Magnetic moments of MnFeBO4 (Pnma)

The starting structure is Materials Project mp-1176443.

VASP relaxed the atoms and the lattice in PBE+U, with PBE PAW potentials (B, O, Mn_pv, Fe_pv), a 520 eV cutoff, Gaussian smearing of 0.05 eV, U = 3.9 eV on Mn d, U = 5.3 eV on Fe d and 3×7×3 k-points along the computed cell's own vectors. r2SCAN was run once at that geometry, with no U, from the same starting spins. The spins are collinear and spin–orbit coupling is left out, so no moment has an orbital part. An atom's moment is the part within a sphere round it, so the atoms' moments needn't add up to the cell's. In a test, such moments on V to Ni lay typically 0.2 to 0.4 μB from measured ordered moments. In a test, a search of spin orders like the one below ended with antiparallel spins for three in four known antiferromagnets, and with parallel ones for seven in eight ferromagnets.

Computing times, on virtual CPUs of a shared server
Method | k-points | Work | Runs | Total CPU time
PBE+U (VASP) | 3×7×3 | 1 cell of 28 atoms, relaxed | 7 | 3.4 h
r2SCAN (VASP) | 3×7×3 | 1 cell of 28 atoms, fixed geometry | 1 | 66 min
A total includes any relaxation, mostly from another method's geometry, and further runs for band edges, spin states, other properties or references, whose cells and meshes can differ.

The PBE+U formation energy is against the pure elements, each relaxed by the same method but with no U on Mn or Fe. It includes the fitted corrections of Wang et al. (2021) that the Materials Project uses: −0.687 eV for each O, −1.668 eV for each Mn and −2.256 eV for each Fe. In a test on known compounds, such values lay typically 0.05 eV per atom from measured enthalpies, and over 0.18 in one case of ten. It doesn't show whether the crystal is stable against other compounds.

The crystal is orthorhombic (Pnma). Its 28-atom cell in JSON:
{"lattice_angstrom": [[9.6538, 0.0, 0.0], [0.0, 3.1962, 0.0], [0.0, 0.0, 9.5413]], "species": ["B", "B", "B", "B", "O", "O", "O", "O", "O", "O", "O", "O", "O", "O", "O", "O", "O", "O", "O", "O", "Mn", "Mn", "Mn", "Mn", "Fe", "Fe", "Fe", "Fe"], "fractional": [[0.174, 0.25, 0.8662], [0.326, 0.75, 0.3662], [0.674, 0.25, 0.6338], [0.826, 0.75, 0.1338], [0.0038, 0.25, 0.385], [0.0338, 0.25, 0.8724], [0.2503, 0.25, 0.9924], [0.2433, 0.25, 0.737], [0.2567, 0.75, 0.237], [0.2497, 0.75, 0.4924], [0.4662, 0.75, 0.3724], [0.4962, 0.75, 0.885], [0.5038, 0.25, 0.115], [0.5338, 0.25, 0.6276], [0.7503, 0.25, 0.5076], [0.7433, 0.25, 0.763], [0.7567, 0.75, 0.263], [0.7497, 0.75, 0.0076], [0.9662, 0.75, 0.1276], [0.9962, 0.75, 0.615], [0.0974, 0.25, 0.181], [0.4026, 0.75, 0.681], [0.5974, 0.25, 0.319], [0.9026, 0.75, 0.819], [0.1166, 0.25, 0.5622], [0.3834, 0.75, 0.0622], [0.6166, 0.25, 0.9378], [0.8834, 0.75, 0.4378]]}

Spin moments in μB, in the same order of atoms:
PBE+U: 0.01 0.01 0.01 0.01 −0.28 0.02 −0.10 −0.04 −0.04 −0.10 0.02 −0.28 −0.28 0.02 −0.10 −0.04 −0.04 −0.10 0.02 −0.28 4.60 4.60 4.60 4.60 −4.29 −4.29 −4.29 −4.29
r2SCAN: 0.02 0.02 0.02 0.02 −0.34 0.05 −0.11 −0.04 −0.04 −0.11 0.05 −0.34 −0.34 0.05 −0.11 −0.04 −0.04 −0.11 0.05 −0.34 4.46 4.46 4.46 4.46 −4.10 −4.10 −4.10 −4.10

Property | Method and value
Net spin moment of the 28-atom cell | PBE+U gives 0.00 μB, r2SCAN gives 0.00 μB
Formation energy | PBE+U gives −2.234 eV/atom
Volume | PBE+U gives 10.51 Å³ per atom

In PBE+U the state given has antiparallel spins that cancel, and a gap at the computed k-points. Its spins started with sizes of 5 μB on Mn and 5 μB on Fe. The crystal was first relaxed from a start with parallel spins, and two other patterns of signs were then tried at that geometry. The lower lay 59 meV per atom of Fe or Mn below the first state, so it was relaxed in its turn and is the one given. The first had parallel spins, with a net moment of 40.00 μB for this cell. An order that wasn't tried may lie lower. The relaxation kept the symmetry of the atoms and their starting spins. Any distortions of under 0.02 Å were then averaged out.